Relaxed structures: In5Al3As8

In In5Al3As8, one Al atom in 6 (site 2 of 3) was replaced by Fe, Zn or Ge. All runs used one cell of 32 atoms, in which the atoms and the lattice relaxed.

Fe substituting for Al (site 2 of 3) in In5Al3As8 (Cm), 1 in 6, spin-polarized, relaxed in r2SCAN:
32
Lattice="-0.6407 4.2032 7.2506 0.6405 4.2031 -7.2505 -13.7395 -2.1012 0.0029" pbc="T T T"
As 0.629 4.199 -7.133
Al -12.5 2.102 -4.748
As -10.044 2.101 -4.524
Al -2.191 2.102 -3.879
In -5.643 4.212 -2.98
As -3.006 4.206 -2.804
In -9.207 2.101 -2.043
As -6.593 2.101 -1.72
As -6.588 6.306 -1.681
In -12.85 -0.001 -1.168
In -12.844 4.204 -1.173
As -10.245 0.001 -0.922
As -10.241 4.203 -0.924
In -2.621 -0.005 -0.178
In -2.621 4.208 -0.177
As -0.009 4.207 0.117
Al -6.096 2.102 0.707
Fe -6.1 6.305 0.718
As -3.651 2.101 1.028
As -3.683 6.304 1.038
In -9.615 0.003 1.598
In -9.614 4.201 1.596
As -6.97 -0.007 1.708
As -6.969 4.211 1.707
Al -13.146 2.102 2.505
As -10.688 2.103 2.733
Al -2.829 2.101 3.367
As -0.354 2.101 3.486
As -0.355 6.306 3.49
In -6.282 4.195 4.269
As -3.646 4.2 4.446
In -9.843 2.103 5.213

Fe substituting for Al (site 2 of 3) in In5Al3As8 (Cm), 1 in 6, spin-polarized, relaxed in PBEsol (doubtful):
32
Lattice="-0.623 4.1883 7.1932 0.623 4.1889 -7.1935 -13.7062 -2.0942 -0.0275" pbc="T T T"
As 0.604 4.183 -7.08
Al -12.471 2.094 -4.736
As -10.018 2.093 -4.522
Al -2.196 2.094 -3.851
In -5.641 4.213 -2.982
As -3.013 4.193 -2.776
In -9.181 2.093 -2.055
As -6.58 2.093 -1.736
As -6.581 6.284 -1.609
In -12.829 -0.001 -1.187
In -12.816 4.19 -1.195
As -10.23 0.002 -0.946
As -10.222 4.187 -0.95
In -2.624 -0.019 -0.162
In -2.622 4.208 -0.161
As -0.016 4.195 0.114
Al -6.089 2.094 0.69
Fe -6.072 6.283 0.709
As -3.646 2.094 1.015
As -3.734 6.283 1.035
As -6.932 -0.052 1.639
In -9.566 0.001 1.557
In -9.564 4.187 1.554
As -6.931 4.24 1.639
Al -13.098 2.095 2.46
As -10.639 2.096 2.68
Al -2.817 2.094 3.343
As -0.344 2.093 3.456
As -0.345 6.284 3.462
In -6.262 4.164 4.21
As -3.635 4.183 4.416
In -9.795 2.097 5.148

Zn substituting for Al (site 2 of 3) in In5Al3As8 (Cm), 1 in 6, relaxed in r2SCAN:
32
Lattice="-0.6491 4.1753 7.2531 0.6486 4.1809 -7.2564 -13.8047 -2.0883 0.0137" pbc="T T T"
As 0.638 4.186 -7.139
Al -12.554 2.092 -4.742
As -10.091 2.093 -4.516
Al -2.194 2.091 -3.9
In -5.677 4.207 -2.994
As -3.035 4.177 -2.804
In -9.224 2.092 -2.04
As -6.618 2.091 -1.713
As -6.63 6.269 -1.685
In -12.888 0 -1.169
In -12.903 4.18 -1.17
As -10.288 -0.003 -0.908
As -10.299 4.185 -0.913
In -2.627 -0.021 -0.177
In -2.63 4.199 -0.18
As -0.016 4.174 0.112
Al -6.137 2.089 0.731
Zn -6.111 6.266 0.729
As -3.676 2.089 1.025
As -3.678 6.268 1.041
In -9.631 0.013 1.617
In -9.635 4.165 1.613
As -7.018 -0.004 1.724
As -7.021 4.182 1.722
Al -13.225 2.088 2.512
As -10.772 2.088 2.742
Al -2.862 2.086 3.368
As -0.377 2.085 3.49
As -0.362 6.27 3.496
In -6.325 4.147 4.259
As -3.681 4.179 4.451
In -9.856 2.085 5.201

Zn substituting for Al (site 2 of 3) in In5Al3As8 (Cm), 1 in 6, relaxed in PBEsol:
32
Lattice="-0.646 4.1649 7.2296 0.6459 4.1686 -7.2318 -13.7622 -2.0831 0.0117" pbc="T T T"
As 0.634 4.174 -7.118
Al -12.512 2.086 -4.725
As -10.053 2.086 -4.501
Al -2.192 2.085 -3.887
In -5.661 4.199 -2.989
As -3.029 4.164 -2.788
In -9.191 2.085 -2.031
As -6.593 2.084 -1.715
As -6.604 6.251 -1.673
In -12.849 0 -1.169
In -12.864 4.168 -1.17
As -10.256 -0.005 -0.908
As -10.268 4.173 -0.912
In -2.62 -0.023 -0.172
In -2.623 4.189 -0.175
As -0.016 4.162 0.108
Al -6.124 2.084 0.728
Zn -6.098 6.249 0.726
As -3.666 2.083 1.019
As -3.68 6.251 1.035
In -9.599 0.013 1.61
In -9.603 4.153 1.606
As -6.994 -0.014 1.713
As -6.997 4.181 1.712
Al -13.182 2.082 2.505
As -10.731 2.083 2.733
Al -2.856 2.081 3.359
As -0.375 2.079 3.48
As -0.361 6.253 3.486
In -6.306 4.133 4.241
As -3.672 4.169 4.443
In -9.818 2.08 5.184

Ge substituting for Al (site 2 of 3) in In5Al3As8 (Cm), 1 in 6, relaxed in r2SCAN:
32
Lattice="-0.6516 4.2416 7.2688 0.6469 4.2202 -7.2568 -13.7679 -2.1079 0.0138" pbc="T T T"
As -13.121 2.109 -7.136
Al -12.523 2.116 -4.747
As -10.058 2.116 -4.526
Al -2.194 2.109 -3.893
In -5.633 4.237 -2.941
As -3.001 4.224 -2.82
In -9.228 2.119 -2.038
As -6.605 2.11 -1.724
As -6.605 6.335 -1.677
In -12.876 0.01 -1.163
In -12.875 4.236 -1.157
As -10.264 0.011 -0.918
As -10.264 4.226 -0.911
In -2.612 0.008 -0.198
In -2.615 4.218 -0.192
As -13.772 2.124 0.133
Al -6.084 2.123 0.695
Ge -6.154 6.366 0.799
As -3.644 2.113 1.02
As -3.647 6.342 1.014
In -9.674 0.035 1.614
In -9.667 4.227 1.618
As -7.026 0.111 1.779
As -7.015 4.15 1.761
Al -13.191 2.13 2.527
As -10.736 2.131 2.771
Al -2.83 2.116 3.365
As -0.356 2.115 3.489
As -0.368 6.355 3.492
In -6.281 4.229 4.318
As -3.647 4.231 4.442
In -9.884 2.131 5.254

Ge substituting for Al (site 2 of 3) in In5Al3As8 (Cm), 1 in 6, relaxed in PBEsol:
32
Lattice="-0.6531 4.2314 7.2359 0.6498 4.2183 -7.2287 -13.7269 -2.1071 0.0228" pbc="T T T"
As -13.082 2.106 -7.105
Al -12.48 2.113 -4.719
As -10.02 2.113 -4.505
Al -2.188 2.11 -3.875
In -5.609 4.233 -2.925
As -2.985 4.222 -2.807
In -9.2 2.115 -2.025
As -6.586 2.109 -1.728
As -6.578 6.332 -1.661
In -12.847 0.008 -1.15
In -12.838 4.228 -1.146
As -10.24 0.012 -0.914
As -10.234 4.218 -0.908
In -2.61 0.009 -0.195
In -2.61 4.213 -0.188
As -13.732 2.122 0.137
Al -6.067 2.116 0.684
Ge -6.141 6.35 0.811
As -3.633 2.11 1.014
As -3.646 6.335 1.003
In -9.648 0.028 1.609
In -9.641 4.216 1.614
As -7.005 0.098 1.765
As -6.997 4.144 1.755
Al -13.145 2.123 2.529
As -10.69 2.122 2.769
Al -2.82 2.112 3.354
As -0.35 2.11 3.474
As -0.366 6.345 3.472
In -6.26 4.22 4.304
As -3.634 4.224 4.422
In -9.851 2.124 5.248
